Relaxed structures: MnFeNi6

Biaxial strain was applied to MnFeNi6 in the (001) plane. Positive strain is tensile. The atoms and the rest of the lattice relaxed, so that the only stress is the imposed one.

MnFeNi6 (P4/mmm), -0.5% biaxial strain in the (001) plane, spin-polarized, relaxed in PBEsol (VASP):
{"group": "P4/mmm", "cell": {"a": 3.483, "c": 7.046}, "sites": [["Fe", "1b", 0, 0, 0.5], ["Mn", "1a", 0, 0, 0], ["Ni", "1c", 0.5, 0.5, 0], ["Ni", "1d", 0.5, 0.5, 0.5], ["Ni", "4i", 0, 0.5, 0.2539]]}

MnFeNi6 (P4/mmm), +0.5% biaxial strain in the (001) plane, spin-polarized, relaxed in PBEsol (VASP):
{"group": "P4/mmm", "cell": {"a": 3.518, "c": 6.969}, "sites": [["Fe", "1b", 0, 0, 0.5], ["Mn", "1a", 0, 0, 0], ["Ni", "1c", 0.5, 0.5, 0], ["Ni", "1d", 0.5, 0.5, 0.5], ["Ni", "4i", 0, 0.5, 0.254]]}

MnFeNi6 (P4/mmm), +1% biaxial strain in the (001) plane, spin-polarized, relaxed in PBEsol (VASP):
{"group": "P4/mmm", "cell": {"a": 3.535, "c": 6.929}, "sites": [["Fe", "1b", 0, 0, 0.5], ["Mn", "1a", 0, 0, 0], ["Ni", "1c", 0.5, 0.5, 0], ["Ni", "1d", 0.5, 0.5, 0.5], ["Ni", "4i", 0, 0.5, 0.2541]]}

MnFeNi6 (P4/mmm), +1% biaxial strain in the (001) plane, other dimensions held, spin-polarized, relaxed in PBEsol (VASP):
{"group": "P4/mmm", "cell": {"a": 3.535, "c": 7.007}, "sites": [["Fe", "1b", 0, 0, 0.5], ["Mn", "1a", 0, 0, 0], ["Ni", "1c", 0.5, 0.5, 0], ["Ni", "1d", 0.5, 0.5, 0.5], ["Ni", "4i", 0, 0.5, 0.2542]]}
